Relaxed structures: HfSTe

In a sheet of HfSTe, every Hf atom was replaced by Ge, Zr or Sn. Each began in the structure of HfSTe, and the atoms and the in-plane lattice relaxed within its symmetry.

A sheet of HfSTe, relaxed in PBE (VASP):
6
Lattice="-6.5633 0 0 0 -3.7526 0 0 0 16.3831" pbc="T T F"
Te -4.372 0 6.284
S -1.115 -1.876 6.85
Hf -3.282 -1.876 8.192
Hf 0 0 8.192
S -5.448 -1.876 9.533
Te -2.191 0 10.099

A sheet of SnSTe, relaxed in PBE (VASP):
6
Lattice="-6.8203 0 0 0 -3.8585 0 0 0 16.7859" pbc="T T F"
Te -4.567 0 6.507
S -1.15 -1.929 6.997
Sn -3.41 -1.929 8.393
Sn 0 0 8.393
S -5.67 -1.929 9.789
Te -2.253 0 10.279
